Ti2S4Br3Cl (P1)

Ti2S4Br3Cl was derived from HfS2Br2 (P-1) by replacing 25% of the Br by Cl in an ordered pattern, then replacing Hf by Ti.

Method
The geometry is from r2SCAN+D3(BJ) (our DFT code, 500 eV cutoff). Values from the hybrid HSE06+D3(BJ) (our DFT code) and rVV10 (our DFT code) follow a separate relaxation.

Computing times, on virtual CPUs of a shared Intel Xeon server
Method | k-points | One run
r2SCAN+D3(BJ) (our DFT code) | 4×4×4 | 2.5 min on 1 CPU
rVV10 (our DFT code) | 4×4×4 | 92 s on 1 CPU
SCAN (VASP) | 4×4×4 | not given
DD-r2SCANH (VASP) | 2×2×2 | not given
HSE06+D3(BJ) (our DFT code) | 3×3×3 | 2.9 min on 1 CPU
One run is the wall time to compute the 10-atom cell from scratch, at fixed geometry with those k-points, plus any analysis of its bands, orbitals and charges, which differs between methods. One run of DD-r2SCANH (VASP) leaves out the run for its permittivity. Semilocal runs correct the energies, forces and stresses of HSE06+D3(BJ) (our DFT code) for a coarse k-mesh, and a single run's time leaves them out.

The formation energy's elemental references include the Br2 molecule and the S8 molecule. HSE06+D3(BJ) (our DFT code): In tests on layered crystals, this functional made a layer's own lattice about 1% too small, and put the layers about 3% too close. The HSE06+D3(BJ) k-mesh is coarse, which can put its gap about 0.05 eV off.

Structure
{"space_group": "P1 (No. 1)", "abc_angstrom": [6.49, 6.532, 6.948], "angles": [67.81, 70.2, 61.02], "sites": [["S", "1a", 0.0599, 0.5853, 0.694], ["S", "1a", 0.9501, 0.4127, 0.3006], ["S", "1a", 0.2431, 0.4658, 0.1112], ["S", "1a", 0.7634, 0.5361, 0.8802], ["Cl", "1a", 0.1585, 0.9904, 0.781], ["Br", "1a", 0.8205, 0.0167, 0.2411], ["Br", "1a", 0.4127, 0.8407, 0.2402], ["Br", "1a", 0.5885, 0.1532, 0.7558], ["Ti", "1a", 0.1364, 0.22, 0.9991], ["Ti", "1a", 0.8669, 0.7792, 0.9968]]}

Properties
Property | r2SCAN+D3(BJ) | HSE06+D3(BJ) | rVV10
Band gap (eV) | 1.03 | 1.80 | 0.77
Formation energy (eV/atom) | −1.312 | −1.290 | −1.232
Volume per atom (Å³) | 23.41 | 22.25 | 23.75
Bulk modulus (GPa) | n/a | 29 | 27

In r2SCAN+D3(BJ) the gap is indirect; the valence edge is mainly S p and Ti d; the conduction edge is mainly Ti d. BEEF-vdW in the program VASP disagrees on the volume per atom, giving 25.83 Å³.

Stability
At 0 K, r2SCAN+D3(BJ) finds no imaginary vibration at the zone centre.